Computed properties of RuCuAl4 (Cmmm)

The starting structure is that of Al2Cu (P4/mmm), with 1/2 of the Cu replaced by Ru in one ordered arrangement.

Method
PBEsol: plane-wave DFT (Quantum ESPRESSO), gave the structure
MACE-MPA-0: machine-learned potential, relaxed for itself

Computing times, on virtual CPUs of a shared server
Method | k-points | One run
PBEsol (Quantum ESPRESSO) | 8×8×9 | 2.5 min on 8 CPUs
r2SCAN (VASP) | 8×8×9 | not given
MACE-MPA-0 | n/a | under 1 s on 1 CPU
One run is the wall time to compute the 6-atom cell from scratch, at fixed geometry with those k-points, plus any analysis of its bands, orbitals and charges, which differs between methods.

The density of states is a broadened average over interpolated bands, and can be 20% or more from the value at the Fermi level itself.

Structure
Orthorhombic, Cmmm (No. 65), with a = 5.388 Å, b = 8.534 Å, c = 4.243 Å
Al 4h (0.248, 0, 1/2), 4e (1/4, 1/4, 0)
Cu 2b (0, 1/2, 0)
Ru 2a (0, 0, 0)

Stability
At 0 K, MACE-MPA-0 finds it unstable, with imaginary vibration in a supercell of 48 atoms (down to 61i cm⁻¹).

Properties
Method | Formation energy (eV/atom) | Volume per atom (Å³) | Bulk modulus (GPa) | Density of states at E_F (states/eV per atom)
PBEsol | −0.283 | 16.26 | n/a | 0.39
MACE-MPA-0 | −0.336 | 16.59 | 125 | n/a

It has no band gap in PBEsol.